Relaxed structures: MgZn

Biaxial strain was applied to MgZn in the (0001) plane. Positive strain is tensile. The atoms and the rest of the lattice relaxed, so that the only stress is the imposed one.

MgZn (P-6m2), relaxed in LDA:
{"group": "P-6m2", "cell": {"a": 2.998, "c": 4.371}, "sites": [["Mg", "1b", 0, 0, 0.5], ["Zn", "1e", "2/3", "1/3", 0]]}

MgZn (P-6m2), -0.75% biaxial strain in the (0001) plane, relaxed in LDA:
{"group": "P-6m2", "cell": {"a": 2.975, "c": 4.394}, "sites": [["Mg", "1b", 0, 0, 0.5], ["Zn", "1e", "2/3", "1/3", 0]]}

MgZn (P-6m2), +0.75% biaxial strain in the (0001) plane, relaxed in LDA:
{"group": "P-6m2", "cell": {"a": 3.02, "c": 4.356}, "sites": [["Mg", "1b", 0, 0, 0.5], ["Zn", "1e", "2/3", "1/3", 0]]}

MgZn (P-6m2), +1.5% biaxial strain in the (0001) plane, relaxed in LDA:
{"group": "P-6m2", "cell": {"a": 3.043, "c": 4.341}, "sites": [["Mg", "1b", 0, 0, 0.5], ["Zn", "1e", "2/3", "1/3", 0]]}

MgZn (P-6m2), +1.5% biaxial strain in the (0001) plane, other dimensions held, relaxed in LDA:
{"group": "P-6m2", "cell": {"a": 3.043, "c": 4.371}, "sites": [["Mg", "1b", 0, 0, 0.5], ["Zn", "1e", "2/3", "1/3", 0]]}
